Magnetic moments of Rb2Ni3HfF12 (R-3m)

The starting structure is that of Cs2Cu3ZrF12 (R-3m), with Cu replaced by Ni, Zr replaced by Hf, and Cs replaced by Rb.

Method
VASP relaxed the atoms and the lattice in PBE+U, with PBE PAW potentials (F, Ni_pv, Rb_sv, Hf_pv), a 520 eV cutoff, Gaussian smearing of 0.05 eV, U = 6.2 eV on Ni d and 4×4×4 k-points along the computed cell's own vectors. r2SCAN was run once at that geometry, with no U, from the same starting spins. The spins are collinear and spin–orbit coupling is left out, so no moment has an orbital part. An atom's moment is the part within a sphere round it, so the atoms' moments needn't add up to the cell's. In a test, such moments on V to Ni lay typically 0.2 to 0.4 μB from measured ordered moments. In a test, a search of spin orders like the one below ended with antiparallel spins for three in four known antiferromagnets, and with parallel ones for seven in eight ferromagnets.

Computing times, on virtual CPUs of a shared Intel Xeon server
Method | k-points | Work | Runs | Total CPU time
PBE+U (VASP) | 4×4×4 | 1 cell of 18 atoms, relaxed | 5 | 4.1 h
r2SCAN (VASP) | 4×4×4 | 1 cell of 18 atoms, fixed geometry | 1 | 1.9 h
A total includes any relaxation, mostly from another method's geometry, and further runs for band edges, spin states, other properties or references, whose cells and meshes can differ.

The PBE+U formation energy is against the pure elements, each relaxed by the same method but with no U on Ni. It includes the fitted corrections of Wang et al. (2021) that the Materials Project uses: −0.462 eV for each F and −2.541 eV for each Ni. In a test on known compounds, such values lay typically 0.05 eV per atom from measured enthalpies, and over 0.18 in one case of ten. It doesn't show whether the crystal is stable against other compounds.

Structure
The crystal is trigonal (R-3m). Its 18-atom cell in extended XYZ format, in Å:
18
Lattice="3.6876 2.1291 6.3702 -3.6876 2.1291 6.3702 0 -4.2581 6.3702" pbc="T T T"
F 0 -1.662 10.674
F 1.439 0.831 10.674
F -1.439 0.831 10.674
F 1.439 -0.831 8.436
F 0 1.662 8.436
F -1.439 -0.831 8.436
F 1.47 0.849 5.994
F 0 -1.698 5.994
F -1.47 0.849 5.994
F 1.47 -0.849 13.117
F -1.47 -0.849 13.117
F 0 1.698 13.117
Ni -1.844 -1.065 6.37
Ni 1.844 -1.065 6.37
Ni 0 2.129 6.37
Rb 0 0 17.275
Rb 0 0 1.836
Hf 0 0 9.555

Spin moments in μB, in the same order of atoms:
PBE+U: −0.02 0.02 0.02 0.02 −0.02 0.02 0.00 0.04 0.00 0.00 0.00 0.04 1.84 1.84 −1.84 0.00 0.00 0.00
r2SCAN: −0.02 0.02 0.02 0.02 −0.02 0.02 0.00 0.07 0.00 0.00 0.00 0.07 1.77 1.77 −1.75 0.00 0.00 0.01

Results
Net spin moment of the 18-atom cell: PBE+U gives 2.00 μB, r2SCAN gives 2.00 μB
Formation energy: PBE+U gives −3.022 eV/atom
Volume: PBE+U gives 16.67 Å³ per atom

In PBE+U the state given has antiparallel spins that don't cancel, and a gap at the computed k-points. Its spins started with sizes of 3 μB on Ni. The crystal was first relaxed from a start with parallel spins, and one other pattern of signs was then tried at that geometry. That lay 8 meV per atom of Ni below the first state, so it was relaxed in its turn and is the one given. The first had parallel spins, with a net moment of 6.00 μB for this cell. So small a difference leaves the true order open. The relaxation kept the symmetry of the atoms and their starting spins. Any distortions of under 0.02 Å were then averaged out.